Relaxed structures: Si

Hydrostatic pressure was applied to Si. The atoms and the lattice relaxed at each pressure.

Si (Pm-3m), at 2.5 GPa, relaxed in PBE (VASP):
{"group": "Pm-3m", "cell": {"a": 2.51}, "sites": [["Si", "1a", 0, 0, 0]]}

Si (Pm-3m), at 5 GPa, relaxed in PBE (VASP):
{"group": "Pm-3m", "cell": {"a": 2.493}, "sites": [["Si", "1a", 0, 0, 0]]}

Si (Pm-3m), at 10 GPa, relaxed in PBE (VASP):
{"group": "Pm-3m", "cell": {"a": 2.462}, "sites": [["Si", "1a", 0, 0, 0]]}
